Relaxed structures: Zn4SSeTe2

In Zn4SSeTe2, every Zn atom was replaced by Mg or Hg. Each began in the structure of Zn4SSeTe2, and the atoms and the lattice relaxed within its symmetry.

Zn4SSeTe2 (P-42m), relaxed in PBEsol+D3 (GPAW):
{"group": "P-42m", "cell": {"a": 5.739, "c": 5.696}, "sites": [["S", "1d", 0.5, 0.5, 0], ["Se", "1a", 0, 0, 0], ["Te", "2f", 0, 0.5, 0.5], ["Zn", "4n", 0.2571, 0.2571, 0.2245]]}

Zn4SSeTe2 (P-42m), relaxed in r2SCAN (GPAW):
{"group": "P-42m", "cell": {"a": 5.818, "c": 5.782}, "sites": [["S", "1d", 0.5, 0.5, 0], ["Se", "1a", 0, 0, 0], ["Te", "2f", 0, 0.5, 0.5], ["Zn", "4n", 0.2569, 0.2569, 0.2256]]}

Zn4SSeTe2 (P-42m), relaxed in LDA (SIESTA):
{"group": "P-42m", "cell": {"a": 5.735, "c": 5.677}, "sites": [["S", "1d", 0.5, 0.5, 0], ["Se", "1a", 0, 0, 0], ["Te", "2f", 0, 0.5, 0.5], ["Zn", "4n", 0.2583, 0.2583, 0.222]]}

Mg4SSeTe2 (P-42m), relaxed in PBEsol (Quantum ESPRESSO):
{"group": "P-42m", "cell": {"a": 6.13, "c": 6.066}, "sites": [["Mg", "4n", 0.257, 0.257, 0.2209], ["S", "1d", 0.5, 0.5, 0], ["Se", "1a", 0, 0, 0], ["Te", "2f", 0, 0.5, 0.5]]}

Mg4SSeTe2 (P-42m), relaxed in PBEsol+D3 (GPAW):
{"group": "P-42m", "cell": {"a": 6.089, "c": 5.977}, "sites": [["Mg", "4n", 0.257, 0.257, 0.2201], ["S", "1d", 0.5, 0.5, 0], ["Se", "1a", 0, 0, 0], ["Te", "2f", 0, 0.5, 0.5]]}

Hg4SSeTe2 (P-42m), relaxed in PBEsol (Quantum ESPRESSO):
{"group": "P-42m", "cell": {"a": 6.276, "c": 6.263}, "sites": [["Hg", "4n", 0.2564, 0.2564, 0.2273], ["S", "1d", 0.5, 0.5, 0], ["Se", "1a", 0, 0, 0], ["Te", "2f", 0, 0.5, 0.5]]}

Hg4SSeTe2 (P-42m), relaxed in PBEsol+D3 (GPAW):
{"group": "P-42m", "cell": {"a": 6.217, "c": 6.153}, "sites": [["Hg", "4n", 0.2566, 0.2566, 0.2277], ["S", "1d", 0.5, 0.5, 0], ["Se", "1a", 0, 0, 0], ["Te", "2f", 0, 0.5, 0.5]]}

Hg4SSeTe2 (P-42m), relaxed in LDA (SIESTA):
{"group": "P-42m", "cell": {"a": 6.181, "c": 6.066}, "sites": [["Hg", "4n", 0.2569, 0.2569, 0.2271], ["S", "1d", 0.5, 0.5, 0], ["Se", "1a", 0, 0, 0], ["Te", "2f", 0, 0.5, 0.5]]}
